MgCr2P4O14 (P-1)

The starting structure is that of HgV2P4O14 (P-1), with V replaced by Cr, and Hg replaced by Mg.

Method
VASP relaxed the atoms and the lattice in PBE+U, with PBE PAW potentials (O, Mg, P, Cr_pv), a 520 eV cutoff, Gaussian smearing of 0.05 eV, U = 3.7 eV on Cr d and 5×4×3 k-points along the computed cell's own vectors. r2SCAN was run once at that geometry, with no U, from the same starting spins. Its potential for Cr has the 3p shell in the core. The spins are collinear and spin–orbit coupling is left out, so no moment has an orbital part. An atom's moment is the part within a sphere round it, so the atoms' moments needn't add up to the cell's. In a test, such moments on V to Ni lay typically 0.2 to 0.4 μB from measured ordered moments. In a test, a search of spin orders like the one below ended with antiparallel spins for three in four known antiferromagnets, and with parallel ones for seven in eight ferromagnets.

Computing times, on virtual CPUs of a shared Intel Xeon server
Method | k-points | Work | Runs | Total CPU time
PBE+U (VASP) | 5×4×3 | 1 cell of 21 atoms, relaxed | 3 | 54 min
r2SCAN (VASP) | 5×4×3 | 1 cell of 21 atoms, fixed geometry | 1 | 38 min
A total includes any relaxation, mostly from another method's geometry, and further runs for band edges, spin states, other properties or references, whose cells and meshes can differ.

The PBE+U formation energy is against the pure elements, each relaxed by the same method but with no U on Cr. It includes the fitted corrections of Wang et al. (2021) that the Materials Project uses: −0.687 eV for each O and −1.999 eV for each Cr. In a test on known compounds, such values lay typically 0.05 eV per atom from measured enthalpies, and over 0.18 in one case of ten. It doesn't show whether the crystal is stable against other compounds.

Structure
The crystal is triclinic, P-1 (No. 2), with a = 4.810 Å, b = 6.930 Å, c = 7.779 Å, α = 89.7°, β = 88.7°, γ = 72.1°. These and the sites are of the conventional cell, and the computed one has 21 atoms.

Element | Site | Position | Spin moment in PBE+U (μB) | Spin moment in r2SCAN (μB)
O | 2i | 0.1989, 0.4272, 0.1830 | 0.00 | 0.00
O | 2i | 0.5306, 0.2096, 0.4034 | −0.02 | −0.01
O | 2i | 0.3207, 0.4300, 0.7070 | 0.00 | 0.01
O | 2i | 0.0911, 0.6863, 0.4208 | −0.01 | −0.01
O | 2i | 0.1821, 0.0687, 0.2387 | −0.02 | −0.01
O | 2i | 0.0815, 0.2233, 0.8834 | 0.00 | 0.01
O | 2i | 0.6085, 0.1575, 0.0777 | 0.00 | 0.01
Mg | 1b | 0, 0, 1/2 | 0.00 | 0.00
P | 2i | 0.0416, 0.3779, 0.7439 | 0.01 | 0.01
P | 2i | 0.3918, 0.2009, 0.2253 | 0.00 | 0.00
Cr | 1h | 1/2, 1/2, 1/2 | 2.94 | 2.90
Cr | 1a | 0, 0, 0 | 2.88 | 2.83

Results
Property | Method and value
Net spin moment of the 21-atom cell | PBE+U gives 6.00 μB, r2SCAN gives 6.00 μB
Formation energy | PBE+U gives −2.670 eV/atom
Volume | PBE+U gives 11.75 Å³ per atom

In PBE+U the state given has parallel spins, and a gap at the computed k-points. Its spins started with sizes of 4 μB on Cr. The crystal was first relaxed from a start with parallel spins, and one other pattern of signs was then tried at that geometry. The first state is the one given. The other had antiparallel spins that cancel, and lay within 1 meV per atom of Cr of it, above or below. So small a difference leaves the true order open. The relaxation kept the symmetry of the atoms and their starting spins. Any distortions of under 0.02 Å were then averaged out.